Relaxed structures: Rb2PtAs2

Films of Rb2PtAs2 with (100) faces were cut to different thicknesses. Each has the bulk's composition, and bare surfaces. The in-plane lattice was held at the bulk's, and all atoms relaxed.

Rb2PtAs2 (Cmcm), relaxed in r2SCAN:
{"group": "Cmcm", "cell": {"a": 6.712, "b": 14.612, "c": 6.318}, "sites": [["As", "8g", 0.1802, 0.1049, 0.25], ["Pt", "4a", 0, 0, 0], ["Rb", "4c", 0, 0.205, 0.75], ["Rb", "4c", 0, 0.4165, 0.25]]}

Rb2PtAs2 (Cmcm), relaxed in PBEsol:
{"group": "Cmcm", "cell": {"a": 6.587, "b": 14.622, "c": 6.213}, "sites": [["As", "8g", 0.1845, 0.1054, 0.25], ["Pt", "4a", 0, 0, 0], ["Rb", "4c", 0, 0.2049, 0.75], ["Rb", "4c", 0, 0.4179, 0.25]]}

The (100) surface of Rb2PtAs2 (Cmcm), 6.6 Å film, relaxed in r2SCAN:
20
Lattice="14.6101 0 0 0 6.3183 0 0 0 18.7233" pbc="T T F"
Rb 9.518 1.58 6.632
Rb 5.092 4.739 6.632
As 5.847 1.58 7.378
As 8.763 4.739 7.378
Rb 2.286 1.58 8.033
Rb 12.324 4.739 8.033
Pt 7.305 0 8.654
Pt 7.305 3.159 8.654
As 13.089 1.58 8.905
As 1.521 4.739 8.905
As 5.784 1.58 9.818
As 8.826 4.739 9.818
Pt 0 0 10.069
Pt 0 3.159 10.069
Rb 9.591 1.58 10.69
Rb 5.019 4.739 10.69
As 13.152 1.58 11.345
As 1.458 4.739 11.345
Rb 2.213 1.58 12.091
Rb 12.397 4.739 12.091

The (100) surface of Rb2PtAs2 (Cmcm), 6.6 Å film, relaxed in PBEsol:
20
Lattice="14.6226 0 0 0 6.2126 0 0 0 18.7233" pbc="T T F"
Rb 9.455 1.553 6.647
Rb 5.168 4.659 6.647
As 5.841 1.553 7.435
As 8.781 4.659 7.435
Rb 2.329 1.553 8.038
Rb 12.293 4.659 8.038
Pt 7.311 0 8.725
Pt 7.311 3.106 8.725
As 13.095 1.553 8.841
As 1.528 4.659 8.841
As 5.784 1.553 9.882
As 8.839 4.659 9.882
Pt 0 0 9.998
Pt 0 3.106 9.998
Rb 9.641 1.553 10.685
Rb 4.982 4.659 10.685
As 13.152 1.553 11.288
As 1.47 4.659 11.288
Rb 2.143 1.553 12.077
Rb 12.479 4.659 12.077

The (100) surface of Rb2PtAs2 (Cmcm), 9.9 Å film, relaxed in r2SCAN:
30
Lattice="14.6101 0 0 0 6.3183 0 0 0 22.0165" pbc="T T F"
As 5.931 1.58 6.471
As 8.679 4.739 6.471
Rb 9.911 1.58 6.657
Rb 4.699 4.739 6.657
Pt 7.305 0 7.864
Pt 7.305 3.159 7.864
Rb 1.667 1.58 7.996
Rb 12.943 4.739 7.996
As 5.669 1.58 8.9
As 8.941 4.739 8.9
As 13.097 1.58 9.778
As 1.513 4.739 9.778
Pt 0 0 11.008
Rb 3.134 1.58 11.008
Rb 8.6 1.58 11.008
Pt 0 3.159 11.008
Rb 6.01 4.739 11.008
Rb 11.476 4.739 11.008
As 13.097 1.58 12.239
As 1.513 4.739 12.239
As 5.669 1.58 13.116
As 8.941 4.739 13.116
Rb 1.667 1.58 14.021
Rb 12.943 4.739 14.021
Pt 7.305 0 14.152
Pt 7.305 3.159 14.152
Rb 9.911 1.58 15.359
Rb 4.699 4.739 15.359
As 5.931 1.58 15.545
As 8.679 4.739 15.545

The (100) surface of Rb2PtAs2 (Cmcm), 9.9 Å film, relaxed in PBEsol:
30
Lattice="14.6226 0 0 0 6.2126 0 0 0 22.0165" pbc="T T F"
As 5.93 1.553 6.529
As 8.693 4.659 6.529
Rb 9.975 1.553 6.847
Rb 4.647 4.659 6.847
Pt 7.311 0 7.926
Pt 7.311 3.106 7.926
Rb 1.565 1.553 8.008
Rb 13.058 4.659 8.008
As 5.659 1.553 8.971
As 8.964 4.659 8.971
As 13.1 1.553 9.769
As 1.523 4.659 9.769
Pt 0 0 11.008
Rb 3.108 1.553 11.008
Rb 8.594 1.553 11.008
Pt 0 3.106 11.008
Rb 6.029 4.659 11.008
Rb 11.515 4.659 11.008
As 13.1 1.553 12.247
As 1.523 4.659 12.247
As 5.659 1.553 13.045
As 8.964 4.659 13.045
Rb 1.565 1.553 14.009
Rb 13.058 4.659 14.009
Pt 7.311 0 14.091
Pt 7.311 3.106 14.091
Rb 9.975 1.553 15.17
Rb 4.647 4.659 15.17
As 5.93 1.553 15.488
As 8.693 4.659 15.488

The (100) surface of Rb2PtAs2 (Cmcm), 13.2 Å film, relaxed in r2SCAN:
40
Lattice="14.6101 0 0 0 6.3183 0 0 0 25.3098" pbc="T T F"
As 5.929 1.58 6.684
As 8.681 4.739 6.684
Rb 9.958 1.58 6.926
Rb 4.652 4.739 6.926
Rb 1.887 1.58 7.94
Rb 12.723 4.739 7.94
Pt 7.305 0 8.015
Pt 7.305 3.159 8.015
As 5.639 1.58 9.102
As 8.971 4.739 9.102
As 13.086 1.58 9.347
As 1.524 4.739 9.347
Pt 0 0 10.603
Pt 0 3.159 10.603
Rb 8.555 1.58 10.904
Rb 6.055 4.739 10.904
Rb 3.011 1.58 11.26
Rb 11.599 4.739 11.26
As 13.112 1.58 11.79
As 1.498 4.739 11.79
As 5.807 1.58 13.52
As 8.803 4.739 13.52
Rb 10.316 1.58 14.05
Rb 4.294 4.739 14.05
Rb 1.25 1.58 14.406
Rb 13.36 4.739 14.406
Pt 7.305 0 14.707
Pt 7.305 3.159 14.707
As 5.781 1.58 15.963
As 8.829 4.739 15.963
As 12.944 1.58 16.208
As 1.666 4.739 16.208
Pt 0 0 17.295
Pt 0 3.159 17.295
Rb 9.192 1.58 17.37
Rb 5.418 4.739 17.37
Rb 2.653 1.58 18.384
Rb 11.957 4.739 18.384
As 13.234 1.58 18.626
As 1.376 4.739 18.626

The (100) surface of Rb2PtAs2 (Cmcm), 13.2 Å film, relaxed in PBEsol:
40
Lattice="14.6226 0 0 0 6.2126 0 0 0 25.3098" pbc="T T F"
As 5.936 1.553 6.735
As 8.687 4.659 6.735
Rb 9.992 1.553 7.074
Rb 4.631 4.659 7.074
Rb 1.778 1.553 7.985
Rb 12.845 4.659 7.985
Pt 7.311 0 8.084
Pt 7.311 3.106 8.084
As 5.63 1.553 9.166
As 8.992 4.659 9.166
As 13.076 1.553 9.425
As 1.547 4.659 9.425
Pt 0 0 10.676
Pt 0 3.106 10.676
Rb 8.531 1.553 10.955
Rb 6.091 4.659 10.955
Rb 3.02 1.553 11.258
Rb 11.602 4.659 11.258
As 13.121 1.553 11.878
As 1.501 4.659 11.878
As 5.81 1.553 13.432
As 8.813 4.659 13.432
Rb 10.331 1.553 14.052
Rb 4.291 4.659 14.052
Rb 1.22 1.553 14.355
Rb 13.403 4.659 14.355
Pt 7.311 0 14.634
Pt 7.311 3.106 14.634
As 5.765 1.553 15.885
As 8.858 4.659 15.885
As 12.942 1.553 16.144
As 1.681 4.659 16.144
Pt 0 0 17.226
Pt 0 3.106 17.226
Rb 9.089 1.553 17.324
Rb 5.533 4.659 17.324
Rb 2.681 1.553 18.236
Rb 11.942 4.659 18.236
As 13.247 1.553 18.575
As 1.376 4.659 18.575
